Relaxed structures: Sn3GeSi2N8

One point defect at a time was put into Sn3GeSi2N8: Si-on-Sn antisite (site 1 of 3); Sn vacancy (site 2 of 3); Si-on-Sn antisite (site 2 of 3). The perfect cell has 28 atoms. Its lattice was held, and the atoms relaxed.

Sn3GeSi2N8 (Pm), relaxed in PBEsol (VASP):
{"group": "Pm", "cell": {"a": 8.232, "b": 3.176, "c": 8.263, "beta": 119.51}, "sites": [["Ge", "1a", 0.7392, 0, 0.5717], ["N", "1a", 0.2982, 0, 0.2816], ["N", "1a", 0.6671, 0, 0.3225], ["N", "1a", 0.7241, 0, 0.0108], ["N", "1a", 0.9925, 0, 0.7222], ["N", "1b", 0.3299, 0.5, 0.6673], ["N", "1b", 0.375, 0.5, 0.0469], ["N", "1b", 0.6545, 0.5, 0.6242], ["N", "1b", 0.9562, 0.5, 0.3206], ["Si", "1a", 0.4278, 0, 0.1687], ["Si", "1a", 0.8338, 0, 0.2508], ["Sn", "1b", 0.156, 0.5, 0.7728], ["Sn", "1b", 0.2393, 0.5, 0.3912], ["Sn", "1b", 0.6064, 0.5, 0.8487]]}

A neutral Si-on-Sn antisite (site 1 of 3) in Sn3GeSi2N8 (Pm), 28-atom cell, relaxed in PBEsol (VASP):
28
Lattice="0 -6.3525 0 8.2323 0 -0.0266 4.0932 3.1763 7.1783" pbc="T T T"
N 5.471 -3.176 0.441
N 5.393 0 0.358
Si 5.449 -4.773 1.263
Si 5.449 -1.579 1.263
Si 2.442 -4.733 1.652
Si 2.442 -1.619 1.652
N 6.931 -4.792 2.146
N 6.931 -1.561 2.146
N 1.653 0 2.058
N 1.693 -3.176 2.164
N 4.069 -4.798 2.324
N 4.069 -1.555 2.324
Sn 7.939 -3.176 2.743
Sn 7.937 0 2.885
Ge 4.445 -1.561 4.154
Ge 4.445 1.561 4.154
N 5.265 -3.176 4.587
N 8.274 -3.176 4.727
N 5.359 0 4.747
N 8.053 0 4.937
N 11.093 -1.543 5.037
N 11.093 1.543 5.037
Sn 10.102 -3.176 5.55
Sn 9.976 0 5.615
Sn 6.738 -3.176 6.025
Si 6.651 0 6.003
N 6.598 -1.414 7.066
N 6.598 1.414 7.066

A neutral Sn vacancy (site 2 of 3) in Sn3GeSi2N8 (Pm), 28-atom cell, spin-polarized, relaxed in PBEsol (VASP):
27
Lattice="0 -6.3525 0 8.2323 0 -0.0266 4.0932 3.1763 7.1783" pbc="T T T"
N 2.312 -4.741 0.098
N 2.312 -1.612 0.098
N 5.364 -3.176 0.263
N 5.273 0 0.349
Si 5.4 -4.765 1.196
Si 5.4 -1.587 1.196
Si 2.403 -4.74 1.827
N 6.978 -4.678 1.825
N 6.978 -1.675 1.825
Si 2.403 -1.613 1.827
N 4.079 -4.711 2.324
N 4.079 -1.642 2.324
N 1.689 -3.176 2.35
N 1.941 0 2.417
Sn 7.88 -3.176 2.815
Ge 4.475 -1.597 4.123
Ge 4.475 1.597 4.123
N 5.382 -3.176 4.535
N 5.299 0 4.534
N 8.158 0 4.632
N 8.238 -3.176 4.825
N 2.99 -1.589 5.191
N 2.99 1.589 5.191
Sn 10.041 0 5.354
Sn 10.121 -3.176 5.591
Sn 6.692 -3.176 6.148
Sn 6.688 0 6.052

A neutral Si-on-Sn antisite (site 2 of 3) in Sn3GeSi2N8 (Pm), 28-atom cell, relaxed in PBEsol (VASP):
28
Lattice="0 -6.3525 0 8.2323 0 -0.0266 4.0932 3.1763 7.1783" pbc="T T T"
N 2.382 -4.732 0.023
N 2.382 -1.62 0.023
N 5.554 -3.176 0.414
N 5.459 0 0.38
Si 5.524 -4.807 1.283
Si 5.524 -1.546 1.283
Si 2.381 -4.757 1.754
Si 2.381 -1.595 1.754
N 7.041 -4.939 2.205
N 7.041 -1.414 2.205
N 1.492 0 2.212
N 4.065 -4.791 2.283
N 1.669 -3.176 2.265
N 4.065 -1.562 2.283
Sn 7.893 -3.176 2.84
Si 7.967 0 2.767
Ge 4.414 -1.581 4.092
Ge 4.414 1.581 4.092
N 5.323 -3.176 4.463
N 5.257 0 4.536
N 8.214 0 4.532
N 8.213 -3.176 4.833
N 11.138 -1.585 5.08
N 11.138 1.585 5.08
Sn 10.022 0 5.505
Sn 10.072 -3.176 5.567
Sn 6.714 0 5.95
Sn 6.631 -3.176 6.063
